Relaxed structures: Ba2LaRuO6

In Ba2LaRuO6, one Ba atom in 6 was replaced by Rb, Y or Lu. All runs used one cell of 30 atoms, in which the atoms and the lattice relaxed.

Rb substituting for Ba in Ba2LaRuO6 (P-1), 1 in 6, spin-polarized, not the ground state, relaxed in r2SCAN:
30
Lattice="-3.0448 1.7382 4.9595 6.0296 -3.4825 4.9539 9.0558 5.2477 0.0091" pbc="T T T"
La 0.07 0.021 0.025
Rb 3 1.757 1.272
O 6.2 1.833 1.517
O 7.579 4.203 1.467
Ru 6.071 3.505 2.505
O 10.581 2.704 3.502
O 5.972 5.194 3.49
O 2.873 -0.178 3.583
O 4.61 2.834 3.602
Ba 5.99 0.027 3.697
O 1.196 2.807 3.69
Ba 9.035 5.169 3.721
O 13.313 2.71 3.821
O 7.349 2.838 3.819
La 2.927 1.789 4.921
La 9.059 1.685 4.986
O 4.699 0.75 6.071
O 10.895 0.761 6.136
O 7.79 5.862 6.142
Ba 3.024 -1.725 6.197
Ba 6.011 3.468 6.202
O 5.995 -1.611 6.399
O 7.393 0.832 6.38
O 9.196 3.541 6.441
O 1.489 0.683 6.457
Ru 5.955 0.04 7.4
Ru 9.04 5.203 7.466
O 4.447 -0.658 8.401
O 5.798 1.7 8.386
Ba 9.091 1.795 8.675

Rb substituting for Ba in Ba2LaRuO6 (P-1), 1 in 6, spin-polarized, not the ground state, relaxed in PBEsol:
30
Lattice="-3.0199 1.7239 4.9353 5.9715 -3.4527 4.924 8.9716 5.201 0.0041" pbc="T T T"
La 0.071 0.017 0.024
Rb 2.968 1.744 1.275
O 6.155 1.788 1.541
O 7.541 4.14 1.469
Ru 6.015 3.474 2.488
O 10.449 2.685 3.447
O 5.901 5.176 3.433
O 2.819 -0.164 3.55
O 4.541 2.833 3.573
Ba 5.933 0.025 3.671
O 1.166 2.796 3.702
Ba 8.945 5.114 3.679
O 13.162 2.687 3.833
O 7.265 2.835 3.835
La 2.893 1.776 4.896
La 8.976 1.67 4.953
O 4.67 0.731 5.994
O 10.817 0.736 6.055
O 7.741 5.795 6.063
Ba 3.001 -1.7 6.167
Ba 5.95 3.427 6.171
O 5.941 -1.625 6.392
O 7.346 0.823 6.363
O 9.139 3.491 6.421
O 1.503 0.673 6.452
Ru 5.891 0.042 7.357
Ru 8.953 5.156 7.422
O 4.364 -0.629 8.339
O 5.71 1.71 8.318
Ba 9.006 1.785 8.608

Y substituting for Ba in Ba2LaRuO6 (P-1), 1 in 6, spin-polarized, not the ground state, relaxed in r2SCAN:
30
Lattice="-2.953 1.6855 4.9444 5.8958 -3.4898 5.0071 8.8643 5.2606 -0.0012" pbc="T T T"
Y 3.142 2.013 1.437
O 7.368 4.272 1.438
O 5.939 1.73 1.488
Ru 5.85 3.491 2.466
O 2.928 0.223 2.993
O 4.2 2.74 3.349
O 5.707 5.194 3.47
Ba 5.893 -0.04 3.581
Ba -0.018 0.016 3.673
O 10.307 3.024 3.668
O 4.187 -2.216 3.911
O 7.015 2.786 3.862
O 0.95 2.9 4.293
La 5.943 -3.413 5.015
La 2.944 1.623 4.954
La 8.776 1.78 4.994
O 4.925 0.594 5.986
O 7.568 5.687 6.012
O 10.479 0.554 6.065
O 1.504 0.385 6.255
Ba 11.718 3.348 6.28
Ba 5.84 3.581 6.257
O 6.508 -1.779 6.654
O 7.724 0.439 6.677
O 8.882 3.403 6.693
Ru -0.021 -0.037 7.408
Ru 5.981 -0.058 7.518
O 4.347 -0.783 8.257
O 5.749 1.709 8.335
Ba 8.855 1.675 8.771

Y substituting for Ba in Ba2LaRuO6 (P-1), 1 in 6, spin-polarized, not the ground state, relaxed in PBEsol:
30
Lattice="-2.9322 1.6708 4.9066 5.8559 -3.461 4.9705 8.7996 5.2099 -0.0008" pbc="T T T"
Y 3.06 1.978 1.413
O 5.974 1.73 1.482
O 7.318 4.231 1.469
Ru 5.806 3.456 2.443
O 2.892 0.237 2.982
O 4.166 2.717 3.287
O 5.612 5.133 3.434
Ba 5.856 -0.06 3.546
O 10.212 2.985 3.626
Ba 0.014 0.038 3.653
O 4.15 -2.196 3.902
O 6.944 2.763 3.86
O 0.956 2.868 4.267
La 2.95 1.612 4.924
La 5.89 -3.389 4.972
La 8.709 1.759 4.952
O 4.888 0.568 5.93
O 7.518 5.646 5.945
O 10.416 0.556 6
O 1.515 0.404 6.218
Ba 11.613 3.318 6.232
Ba 5.839 3.547 6.236
O 6.498 -1.781 6.59
O 7.67 0.448 6.629
O 8.827 3.364 6.64
Ru -0.021 -0.033 7.354
Ru 5.941 -0.068 7.463
O 4.309 -0.81 8.202
O 5.686 1.685 8.285
Ba 8.77 1.651 8.696

Lu substituting for Ba in Ba2LaRuO6 (P-1), 1 in 6, spin-polarized, not the ground state, relaxed in r2SCAN:
30
Lattice="-2.9383 1.6803 4.9118 5.9405 -3.4294 5.002 8.9487 5.2885 0.0614" pbc="T T T"
O 6.252 1.895 1.386
Lu 2.915 1.813 1.47
O 7.499 4.368 1.66
Ru 5.934 3.519 2.473
O 2.86 0.239 3.085
O 4.232 2.638 3.106
Ba 5.963 0.038 3.57
O 5.682 5.116 3.61
Ba 0.059 0.045 3.718
O 10.388 3.026 3.663
O 4.185 -2.207 3.9
O 7.014 2.715 3.91
O 0.947 2.925 4.391
La 5.929 -3.361 5.006
La 3.045 1.713 4.96
La 8.88 1.78 5.016
O 4.979 0.604 5.973
O 7.715 5.846 6.037
O 10.76 0.872 6.078
O 1.569 0.531 6.282
Ba 11.81 3.45 6.325
Ba 6.018 3.653 6.276
O 9.008 3.505 6.628
O 6.589 -1.77 6.663
O 7.834 0.411 6.675
Ru 0.007 -0.001 7.372
Ru 6.045 -0.015 7.529
O 4.404 -0.732 8.278
O 5.832 1.758 8.293
Ba 8.933 1.716 8.737

Lu substituting for Ba in Ba2LaRuO6 (P-1), 1 in 6, spin-polarized, not the ground state, relaxed in PBEsol:
30
Lattice="-2.9124 1.6635 4.8772 5.8879 -3.4015 4.9688 8.8759 5.253 0.0585" pbc="T T T"
O 6.2 1.87 1.382
Lu 2.899 1.803 1.455
O 7.448 4.34 1.653
Ru 5.884 3.495 2.457
O 2.829 0.244 3.061
O 4.19 2.624 3.089
Ba 5.919 0.035 3.529
O 10.284 3.01 3.634
O 5.628 5.094 3.576
Ba 0.064 0.048 3.691
O 4.146 -2.175 3.891
O 6.947 2.698 3.898
O 0.953 2.898 4.333
La 3.032 1.69 4.925
La 5.872 -3.331 4.972
La 8.801 1.774 4.979
O 4.954 0.587 5.924
O 10.664 0.863 6.022
O 7.65 5.8 5.98
O 1.567 0.527 6.241
Ba 5.972 3.644 6.24
Ba 11.698 3.414 6.288
O 6.531 -1.76 6.627
O 7.772 0.416 6.632
O 8.937 3.468 6.593
Ru 0.006 -0.004 7.325
Ru 5.998 -0.017 7.473
O 4.359 -0.728 8.222
O 5.78 1.752 8.23
Ba 8.857 1.693 8.675
